Relaxed structures: Ce2GaSb4As

The Ga and As atoms of Ce2GaSb4As were arranged in different patterns on the sites that they share. All patterns used one cell of 16 atoms with 4 of these sites, and the atoms and the lattice relaxed.

Ce2GaSb4As (I4mm), relaxed in PBEsol (GPAW):
{"group": "I4mm", "cell": {"a": 4.392, "c": 19.571}, "sites": [["As", "2a", 0, 0, 0.3805], ["Ce", "2a", 0, 0, 0.1213], ["Ce", "2a", 0, 0, 0.8789], ["Ga", "2a", 0, 0, 0.6183], ["Sb", "4b", 0, 0.5, 0.0038], ["Sb", "4b", 0, 0.5, 0.2467]]}
